Relaxed structures: AgPd6AuSn4

One point defect at a time was put into AgPd6AuSn4: Sn vacancy (next to 3 Au and 8 Pd); Sn vacancy (next to 3 Ag and 8 Pd). The perfect cell has 36 atoms. Its lattice was held, and the atoms relaxed.

AgPd6AuSn4 (P-3m1), relaxed in PBE (VASP):
{"group": "P-3m1", "cell": {"a": 4.624, "c": 11.553}, "sites": [["Ag", "1b", 0, 0, 0.5], ["Au", "1a", 0, 0, 0], ["Pd", "2c", 0, 0, 0.2509], ["Pd", "2d", "1/3", "2/3", 0.1058], ["Pd", "2d", "1/3", "2/3", 0.6058], ["Sn", "2d", "1/3", "2/3", 0.3544], ["Sn", "2d", "1/3", "2/3", 0.8536]]}

A neutral Sn vacancy (next to 3 Au and 8 Pd) in AgPd6AuSn4 (P-3m1), 36-atom cell, relaxed in PBE (VASP):
{"group": "P31m", "cell": {"a": 8.01, "c": 11.553}, "sites": [["Ag", "3c", 0, 0.6485, 0.4954], ["Au", "3c", 0, 0.65, 0.9992], ["Pd", "1a", 0, 0, 0.4461], ["Pd", "1a", 0, 0, 0.9578], ["Pd", "2b", "1/3", "2/3", 0.3747], ["Pd", "2b", "1/3", "2/3", 0.8745], ["Pd", "3c", 0, 0.3042, 0.1118], ["Pd", "3c", 0, 0.3183, 0.6061], ["Pd", "3c", 0, 0.6478, 0.2465], ["Pd", "3c", 0, 0.6524, 0.7447], ["Sn", "1a", 0, 0, 0.6828], ["Sn", "2b", "1/3", "2/3", 0.1312], ["Sn", "2b", "1/3", "2/3", 0.6325], ["Sn", "3c", 0, 0.3094, 0.3485], ["Sn", "3c", 0, 0.3185, 0.8617]]}

A neutral Sn vacancy (next to 3 Ag and 8 Pd) in AgPd6AuSn4 (P-3m1), 36-atom cell, relaxed in PBE (VASP):
{"group": "P31m", "cell": {"a": 8.01, "c": 11.553}, "sites": [["Ag", "3c", 0, 0.6498, 0.498], ["Au", "3c", 0, 0.6451, 0.995], ["Pd", "1a", 0, 0, 0.4607], ["Pd", "1a", 0, 0, 0.9506], ["Pd", "2b", "1/3", "2/3", 0.3738], ["Pd", "2b", "1/3", "2/3", 0.8747], ["Pd", "3c", 0, 0.3059, 0.6104], ["Pd", "3c", 0, 0.3164, 0.1066], ["Pd", "3c", 0, 0.6465, 0.7449], ["Pd", "3c", 0, 0.6536, 0.2456], ["Sn", "1a", 0, 0, 0.1877], ["Sn", "2b", "1/3", "2/3", 0.1317], ["Sn", "2b", "1/3", "2/3", 0.6323], ["Sn", "3c", 0, 0.3074, 0.8479], ["Sn", "3c", 0, 0.3179, 0.362]]}
